Relaxed structures: WRuO4

Films of WRuO4 with (001) faces were cut to different thicknesses. Each has the bulk's composition, and bare surfaces. The in-plane lattice was held at the bulk's, and all atoms relaxed.

The (001) surface of WRuO4 (P-421m), 5.7 Å film, relaxed in PBEsol:
12
Lattice="4.7584 0 0 0 4.7584 0 0 0 17.3721" pbc="T T F"
O 3.59 1.211 6.354
O 1.168 3.547 6.354
W 2.379 0 6.992
Ru 0 2.379 7.84
O 1.359 1.021 8.074
O 3.4 3.738 8.074
O 3.738 1.359 9.298
O 1.021 3.4 9.298
Ru 2.379 0 9.532
W 0 2.379 10.38
O 1.211 1.168 11.018
O 3.547 3.59 11.018

The (001) surface of WRuO4 (P-421m), 11.3 Å film, relaxed in PBEsol:
24
Lattice="4.7584 0 0 0 4.7584 0 0 0 23.0406" pbc="T T F"
O 3.594 1.215 6.3
O 1.164 3.544 6.3
W 2.379 0 6.899
Ru 0 2.379 7.938
O 1.356 1.024 8
O 3.403 3.735 8
Ru 2.379 0 9.398
O 3.754 1.375 9.408
O 1.004 3.384 9.408
W 0 2.379 10.637
O 1.394 0.985 10.903
O 3.365 3.773 10.903
O 3.773 1.394 12.137
O 0.985 3.365 12.137
W 2.379 0 12.404
O 1.375 1.004 13.633
Ru 0 2.379 13.643
O 3.384 3.754 13.633
O 3.735 1.356 15.041
O 1.024 3.403 15.041
Ru 2.379 0 15.102
W 0 2.379 16.141
O 1.215 1.164 16.741
O 3.544 3.594 16.741

The (001) surface of WRuO4 (P-421m), 17.0 Å film, relaxed in PBEsol:
36
Lattice="4.7584 0 0 0 4.7584 0 0 0 28.7092" pbc="T T F"
O 3.593 1.214 6.291
O 1.166 3.545 6.291
W 2.379 0 6.892
Ru 0 2.379 7.941
O 1.355 1.024 7.994
O 3.403 3.734 7.994
Ru 2.379 0 9.388
O 3.756 1.377 9.411
O 1.003 3.382 9.411
W 0 2.379 10.651
O 1.397 0.982 10.889
O 3.361 3.776 10.889
O 3.781 1.402 12.153
O 0.977 3.356 12.153
W 2.379 0 12.377
O 1.363 1.017 13.596
O 3.396 3.742 13.596
Ru 0 2.379 13.703
Ru 2.379 0 15.006
O 3.742 1.363 15.114
O 1.017 3.396 15.114
W 0 2.379 16.333
O 1.402 0.977 16.556
O 3.356 3.781 16.556
O 3.776 1.397 17.82
O 0.982 3.361 17.82
W 2.379 0 18.058
O 1.377 1.003 19.298
Ru 0 2.379 19.321
O 3.382 3.756 19.298
O 3.734 1.355 20.715
O 1.024 3.403 20.715
Ru 2.379 0 20.769
W 0 2.379 21.817
O 1.214 1.166 22.418
O 3.545 3.593 22.418
